Crystal record: Sr2Ag3 (Immm)

This crystal was modelled from Sr2Pd3 (Immm) by replacing Pd by Ag.

PBEsol: plane-wave DFT (our DFT code), gave the structure
HSE06: hybrid DFT (our DFT code), relaxed for itself

Computing times, on virtual CPUs of a shared AMD EPYC server
Method | k-points | One run
PBEsol (our DFT code) | 11×11×11 | 64 s on 1 CPU
HSE06 (our DFT code) | 9×9×9 | 47 s on 12 CPUs
One run is the wall time to compute the 5-atom cell from scratch, at fixed geometry with those k-points, plus any analysis of its bands, orbitals and charges, which differs between methods.

The plasma energy is the unscreened one, from the bands' slopes on the Fermi surface, which was sampled on a fine grid of its own, and not on the k-mesh. It is not the plasmon's energy, which is shifted by transitions between bands. Among metals that have been measured, Drude fits to optical data mostly come within 10% of such values for simple and noble metals. They are up to about 40% lower for transition metals and their compounds, and lower still for strongly correlated ones. The mean over directions is a root mean square. The resistivity is only the part that phonons cause in a perfect, ordered crystal, by the Boltzmann equation with harmonic phonons and no thermal expansion. In tests, half of 74 compounds measured 1.1 to 2 times r2SCAN's value, or 1.2 to 2.1 times PBEsol's, in part from their defects. A quarter measured more, carbides often several times as much, and a few about a third less than was computed. The mean over directions is the inverse of the mean conductivity, and is near a polycrystal's value. HSE06 tends to make a metal's bands too wide and its moments too large, so a GGA is often nearer to measurement.

Formation energy (eV/atom): PBEsol gives −0.259, HSE06 gives −0.245
Volume per atom (Å³): PBEsol gives 26.24, HSE06 gives 28.49
Resistivity from phonons at 300 K (mean over directions), in μΩ cm: PBEsol gives 17.1
Drude plasma energy (mean over directions), in eV: PBEsol gives 4.00

It has no band gap in PBEsol. It has none in HSE06 either. BEEF-vdW in the program VASP has no result, as it relaxes the crystal to another structure. r2SCAN in our DFT code has no result, as it relaxes the crystal to another structure.

At 0 K, PBEsol finds no imaginary vibration in a supercell of 320 atoms.

{"space_group": "Immm (No. 71)", "abc_angstrom": [4.831, 5.724, 9.488], "angles": [90, 90, 90], "sites": [["Sr", "4i", 0, 0, 0.3048], ["Ag", "2b", 0.5, 0, 0], ["Ag", "4g", 0, 0.2556, 0]]}